ScTa3Nb4 (P4/mmm)

This crystal was derived from HfTa3Nb4 (P4/mmm) by replacing Hf by Sc.

Method
The geometry is from PBEsol (420 eV cutoff) under symmetry constraints. Values from the hybrid HSE06, the machine-learned potential PET-OMat-S and r2SCAN follow a separate relaxation.

Computing times, on virtual CPUs of a shared Intel Xeon server
Method | k-points | One run
PBEsol | 8×8×5 | 59 s on 1 CPU
r2SCAN | 8×8×5 | 80 s on 1 CPU
HISS | 7×7×4 | 94 s on 4 CPUs
HSE06 | 7×7×4 | 69 s on 4 CPUs
PET-OMat-S | n/a | under 1 s on 1 CPU
One run is the wall time to compute the 8-atom cell from scratch, at fixed geometry with those k-points, plus any analysis of its bands, orbitals and charges, which differs between methods.

PBEsol: This metal's shear constants change too much with the k-mesh or smearing to give. HSE06 tends to make a metal's bands too wide and its moments too large, so a GGA is often nearer to measurement. The density of states is a broadened average over interpolated bands, and can be 20% or more from the value at the Fermi level itself.

Structure
The crystal is tetragonal (P4/mmm). Its primitive cell in POSCAR format:
ScTa3Nb4
1.0
4.6619 0 0
0 4.6619 0
0 0 6.6255
Nb Sc Ta
4 1 3
Direct
0 0.5 0.2608
0 0.5 0.7392
0.5 0 0.2608
0.5 0 0.7392
0 0 0
0 0 0.5
0.5 0.5 0
0.5 0.5 0.5

Properties
Property | Method and value
Formation energy (eV/atom) | PBEsol gives 0.084, HSE06 gives 0.099, PET-OMat-S gives 0.088, r2SCAN gives 0.089
Volume per atom (Å³) | PBEsol gives 18.00, HSE06 gives 18.51, PET-OMat-S gives 18.74, r2SCAN gives 18.52
Bulk modulus (GPa) | PBEsol gives 163, PET-OMat-S gives 144
Density of states at E_F (states/eV per atom) | PBEsol gives 1.52, HSE06 gives 1.15, r2SCAN gives 1.43
Highest phonon at Γ (cm⁻¹) | PBEsol gives 222, PET-OMat-S gives 209

It has no band gap in PBEsol, and the states at the Fermi level are mainly Nb d and Ta d. It has none in HISS or HSE06 either.

Stability
At 0 K, PET-OMat-S finds no imaginary vibration in a supercell of 64 atoms. In PBEsol it is unstable against its elements.